Relaxed structures: W2Se3Te

In W2Se3Te, one W atom in 8 (site 1 of 3) was replaced by V, Cr or Ta. All runs used one cell of 24 atoms, in which the atoms and the lattice relaxed.

V substituting for W (site 1 of 3) in W2Se3Te (Cm), 1 in 8, relaxed in rVV10:
24
Lattice="3.4218 0 -5.9116 3.4218 0 5.9116 1.7109 -13.4554 -2.9558" pbc="T T T"
Se 5.133 -11.787 -4.902
W 5.132 -6.732 -4.945
Se 3.421 -8.379 -3.955
Te 3.422 -4.804 -3.966
W 3.422 0 -3.92
W 3.421 -6.724 -1.99
W 6.844 -6.725 -1.989
Se 3.449 -11.827 -1.94
Se 6.817 -11.827 -1.94
Se 3.422 -1.668 -1.946
Te 1.711 -8.652 -1.01
Te 5.132 -8.648 -1.007
Se 1.71 -5.076 -0.999
Se 5.133 -5.076 -0.999
W 1.708 0 -0.971
W 5.136 0 -0.971
Se 5.133 -11.817 0.976
W 5.133 -6.73 0.967
Se 1.738 -1.629 1.016
Se 5.106 -1.629 1.016
Te 3.421 -4.807 1.948
Se 3.422 -8.379 1.957
V 3.422 0 1.992
Se 3.422 -1.639 3.932

Cr substituting for W (site 1 of 3) in W2Se3Te (Cm), 1 in 8, relaxed in rVV10 (doubtful):
24
Lattice="3.4039 0 -5.8798 3.4039 0 5.8799 1.7019 -13.5671 -2.9399" pbc="T T T"
Se 5.106 -11.881 -4.876
W 5.105 -6.788 -4.919
Se 3.403 -8.443 -3.933
Te 3.404 -4.852 -3.946
W 3.404 0 -3.896
W 3.403 -6.779 -1.979
W 6.807 -6.781 -1.978
Se 3.448 -11.938 -1.92
Se 6.765 -11.938 -1.92
Se 3.405 -1.686 -1.936
Te 1.702 -8.715 -1.006
Te 5.105 -8.709 -1.002
Se 1.701 -5.124 -0.993
Se 5.106 -5.123 -0.993
W 1.703 0 -0.967
W 5.106 0 -0.967
Se 5.106 -11.929 0.951
W 5.106 -6.787 0.962
Se 1.746 -1.629 1.02
Se 5.063 -1.629 1.02
Se 3.404 -8.444 1.947
Te 3.403 -4.858 1.938
Cr 3.404 0 1.981
Se 3.405 -1.638 3.891

Ta substituting for W (site 1 of 3) in W2Se3Te (Cm), 1 in 8, relaxed in rVV10:
24
Lattice="3.4349 0 -5.9357 3.435 0 5.9357 1.7175 -13.4822 -2.9678" pbc="T T T"
Se 5.153 -11.823 -4.939
W 5.152 -6.744 -4.949
Se 3.434 -8.387 -3.955
Te 3.434 -4.824 -3.964
W 3.435 0 -3.957
Se 3.417 -11.81 -1.991
Se 6.889 -11.81 -1.991
W 3.434 -6.738 -1.981
W 6.87 -6.738 -1.982
Se 3.435 -1.66 -1.971
Te 1.717 -8.658 -0.996
Te 5.152 -8.658 -0.997
Se 1.717 -5.095 -0.987
Se 5.152 -5.095 -0.988
W 1.713 0 -0.988
W 5.158 0 -0.988
Se 5.153 -11.801 1.018
W 5.152 -6.744 0.986
Se 1.699 -1.672 0.977
Se 5.171 -1.672 0.977
Se 3.435 -8.387 1.98
Te 3.435 -4.824 1.971
Ta 3.435 0 1.985
Se 3.435 -1.682 3.986
